Relaxed structures: La3Sc2N5

Hydrostatic pressure was applied to La3Sc2N5. The atoms and the lattice relaxed at each pressure.

La3Sc2N5 (C2/m), at 1.5 GPa, relaxed in PBEsol (VASP):
{"group": "C2/m", "cell": {"a": 11.75, "b": 3.454, "c": 8.566, "beta": 119.52}, "sites": [["La", "2b", 0, 0.5, 0], ["La", "4i", 0.0987, 0, 0.403], ["N", "2d", 0, 0.5, 0.5], ["N", "4i", 0.119, 0, 0.9096], ["N", "4i", 0.2136, 0.5, 0.2851], ["Sc", "4i", 0.2077, 0.5, 0.8186]]}

La3Sc2N5 (C2/m), at 3 GPa, relaxed in PBEsol (VASP):
{"group": "C2/m", "cell": {"a": 11.719, "b": 3.441, "c": 8.539, "beta": 119.6}, "sites": [["La", "2b", 0, 0.5, 0], ["La", "4i", 0.0987, 0, 0.4025], ["N", "2d", 0, 0.5, 0.5], ["N", "4i", 0.1188, 0, 0.9091], ["N", "4i", 0.2142, 0.5, 0.285], ["Sc", "4i", 0.207, 0.5, 0.8178]]}

La3Sc2N5 (C2/m), at 6 GPa, relaxed in PBEsol (VASP):
{"group": "C2/m", "cell": {"a": 11.661, "b": 3.416, "c": 8.488, "beta": 119.76}, "sites": [["La", "2b", 0, 0.5, 0], ["La", "4i", 0.0988, 0, 0.4015], ["N", "2d", 0, 0.5, 0.5], ["N", "4i", 0.1186, 0, 0.9082], ["N", "4i", 0.2152, 0.5, 0.2847], ["Sc", "4i", 0.2058, 0.5, 0.8165]]}
